Relaxed structures: Sr2RuSnO6

Hydrostatic pressure was applied to Sr2RuSnO6. The atoms and the lattice relaxed at each pressure.

Sr2RuSnO6 (P4/mmm), at 2 GPa, spin-polarized, not the ground state, relaxed in PBE (VASP):
{"group": "P4/mmm", "cell": {"a": 4.0, "c": 8.156}, "sites": [["O", "2e", 0, 0.5, 0.5], ["O", "2f", 0, 0.5, 0], ["O", "2h", 0.5, 0.5, 0.2541], ["Ru", "1d", 0.5, 0.5, 0.5], ["Sn", "1c", 0.5, 0.5, 0], ["Sr", "2g", 0, 0, 0.2583]]}

Sr2RuSnO6 (P4/mmm), at 4 GPa, spin-polarized, not the ground state, relaxed in PBE (VASP):
{"group": "P4/mmm", "cell": {"a": 3.983, "c": 8.123}, "sites": [["O", "2e", 0, 0.5, 0.5], ["O", "2f", 0, 0.5, 0], ["O", "2h", 0.5, 0.5, 0.254], ["Ru", "1d", 0.5, 0.5, 0.5], ["Sn", "1c", 0.5, 0.5, 0], ["Sr", "2g", 0, 0, 0.258]]}

Sr2RuSnO6 (P4/mmm), at 8 GPa, spin-polarized, not the ground state, relaxed in PBE (VASP):
{"group": "P4/mmm", "cell": {"a": 3.954, "c": 8.061}, "sites": [["O", "2e", 0, 0.5, 0.5], ["O", "2f", 0, 0.5, 0], ["O", "2h", 0.5, 0.5, 0.2538], ["Ru", "1d", 0.5, 0.5, 0.5], ["Sn", "1c", 0.5, 0.5, 0], ["Sr", "2g", 0, 0, 0.2577]]}
